Relaxed structures: SnWMoS6

In SnWMoS6, every S atom was replaced by Se or Te. Each began in the structure of SnWMoS6, and the atoms and the lattice relaxed within its symmetry.

SnWMoS6 (Cm), relaxed in r2SCAN+rVV10 (our DFT code):
{"group": "Cm", "cell": {"a": 15.884, "b": 3.295, "c": 7.214, "beta": 109.37}, "sites": [["Mo", "2a", 0.3227, 0, 0.6484], ["S", "2a", 0.0699, 0, 0.3831], ["S", "2a", 0.1748, 0, 0.101], ["S", "2a", 0.2218, 0.5, 0.7023], ["S", "2a", 0.3355, 0.5, 0.4132], ["S", "2a", 0.3751, 0, 0.0133], ["S", "2a", 0.4874, 0, 0.727], ["Sn", "2a", 0.4949, 0.5, 0.9994], ["W", "2a", 0.1806, 0.5, 0.3558]]}

SnWMoS6 (Cm), relaxed in optB88-vdW (VASP):
{"group": "Cm", "cell": {"a": 15.97, "b": 3.319, "c": 7.2, "beta": 108.29}, "sites": [["Mo", "2a", 0.3233, 0, 0.6496], ["S", "2a", 0.0716, 0, 0.3894], ["S", "2a", 0.1767, 0, 0.1005], ["S", "2a", 0.2216, 0.5, 0.7042], ["S", "2a", 0.3362, 0.5, 0.411], ["S", "2a", 0.3718, 0, 0.0116], ["S", "2a", 0.4852, 0, 0.7203], ["Sn", "2a", 0.4946, 0.5, 0.0012], ["W", "2a", 0.1815, 0.5, 0.3556]]}

SnWMoSe6 (Cm), relaxed in r2SCAN+rVV10 (our DFT code):
{"group": "Cm", "cell": {"a": 16.687, "b": 3.441, "c": 7.511, "beta": 109.45}, "sites": [["Mo", "2a", 0.3216, 0, 0.6461], ["Se", "2a", 0.0717, 0, 0.3877], ["Se", "2a", 0.1755, 0, 0.0966], ["Se", "2a", 0.2207, 0.5, 0.7052], ["Se", "2a", 0.3377, 0.5, 0.4092], ["Se", "2a", 0.372, 0, 0.014], ["Se", "2a", 0.4861, 0, 0.725], ["Sn", "2a", 0.4942, 0.5, 0.0039], ["W", "2a", 0.1831, 0.5, 0.3556]]}

SnWMoSe6 (Cm), relaxed in rVV10 (our DFT code):
{"group": "Cm", "cell": {"a": 16.816, "b": 3.469, "c": 7.614, "beta": 106.55}, "sites": [["Mo", "2a", 0.324, 0, 0.6507], ["Se", "2a", 0.0716, 0, 0.397], ["Se", "2a", 0.18, 0, 0.1019], ["Se", "2a", 0.2191, 0.5, 0.7056], ["Se", "2a", 0.3377, 0.5, 0.4074], ["Se", "2a", 0.3662, 0, 0.0071], ["Se", "2a", 0.4838, 0, 0.7093], ["Sn", "2a", 0.4978, 0.5, 0.0067], ["W", "2a", 0.1824, 0.5, 0.3579]]}

SnWMoSe6 (Cm), relaxed in optB88-vdW (VASP):
{"group": "Cm", "cell": {"a": 16.76, "b": 3.438, "c": 7.617, "beta": 107.51}, "sites": [["Mo", "2a", 0.3237, 0, 0.6502], ["Se", "2a", 0.0713, 0, 0.3941], ["Se", "2a", 0.1791, 0, 0.102], ["Se", "2a", 0.2193, 0.5, 0.7038], ["Se", "2a", 0.3373, 0.5, 0.4089], ["Se", "2a", 0.3676, 0, 0.0063], ["Se", "2a", 0.484, 0, 0.7135], ["Sn", "2a", 0.4983, 0.5, 0.0076], ["W", "2a", 0.1819, 0.5, 0.3569]]}

SnWMoTe6 (Cm), relaxed in rVV10 (our DFT code):
{"group": "Cm", "cell": {"a": 17.416, "b": 3.669, "c": 8.324, "beta": 97.69}, "sites": [["Mo", "2a", 0.1852, 0.5, 0.3658], ["Sn", "2a", 0.0032, 0, 0.0051], ["Te", "2a", 0.0181, 0.5, 0.3022], ["Te", "2a", 0.1489, 0.5, 0.0177], ["Te", "2a", 0.1494, 0, 0.5957], ["Te", "2a", 0.2931, 0, 0.2845], ["Te", "2a", 0.308, 0.5, 0.8663], ["Te", "2a", 0.426, 0.5, 0.607], ["W", "2a", 0.3055, 0, 0.6122]]}

SnWMoTe6 (Cm), relaxed in optB88-vdW (VASP):
{"group": "Cm", "cell": {"a": 17.301, "b": 3.641, "c": 8.262, "beta": 97.91}, "sites": [["Mo", "2a", 0.1847, 0.5, 0.3652], ["Sn", "2a", 0.0032, 0, 0.0044], ["Te", "2a", 0.018, 0.5, 0.3019], ["Te", "2a", 0.1488, 0.5, 0.0174], ["Te", "2a", 0.1498, 0, 0.5956], ["Te", "2a", 0.2927, 0, 0.2851], ["Te", "2a", 0.3083, 0.5, 0.867], ["Te", "2a", 0.4261, 0.5, 0.607], ["W", "2a", 0.3058, 0, 0.613]]}

SnWMoSe6 (Cm), held on the lattice of SnWMoS6, relaxed in r2SCAN+rVV10 (our DFT code):
{"group": "Cm", "cell": {"a": 15.886, "b": 3.295, "c": 7.215, "beta": 109.39}, "sites": [["Mo", "2a", 0.3214, 0, 0.6459], ["Se", "2a", 0.0653, 0, 0.391], ["Se", "2a", 0.1764, 0, 0.0852], ["Se", "2a", 0.2164, 0.5, 0.7151], ["Se", "2a", 0.3425, 0.5, 0.4015], ["Se", "2a", 0.37, 0, 0.0263], ["Se", "2a", 0.4931, 0, 0.7201], ["Sn", "2a", 0.4954, 0.5, 0.0034], ["W", "2a", 0.1821, 0.5, 0.3551]]}

SnWMoSe6 (Cm), held on the lattice of SnWMoS6, relaxed in rVV10 (our DFT code):
{"group": "Cm", "cell": {"a": 16.066, "b": 3.348, "c": 7.181, "beta": 107.51}, "sites": [["Mo", "2a", 0.3214, 0, 0.6455], ["Se", "2a", 0.0668, 0, 0.3993], ["Se", "2a", 0.1778, 0, 0.0818], ["Se", "2a", 0.2157, 0.5, 0.7196], ["Se", "2a", 0.3435, 0.5, 0.3958], ["Se", "2a", 0.3667, 0, 0.0268], ["Se", "2a", 0.4914, 0, 0.7123], ["Sn", "2a", 0.4957, 0.5, 0.007], ["W", "2a", 0.1835, 0.5, 0.3554]]}

SnWMoSe6 (Cm), held on the lattice of SnWMoS6, relaxed in optB88-vdW (VASP):
{"group": "Cm", "cell": {"a": 15.967, "b": 3.319, "c": 7.201, "beta": 108.29}, "sites": [["Mo", "2a", 0.1783, 0.5, 0.3537], ["Se", "2a", 0.0076, 0.5, 0.2859], ["Se", "2a", 0.1334, 0.5, 0.9732], ["Se", "2a", 0.1563, 0, 0.6012], ["Se", "2a", 0.2843, 0, 0.2825], ["Se", "2a", 0.3222, 0.5, 0.917], ["Se", "2a", 0.4337, 0.5, 0.6035], ["Sn", "2a", 0.0047, 0, 0.9942], ["W", "2a", 0.3169, 0, 0.6452]]}
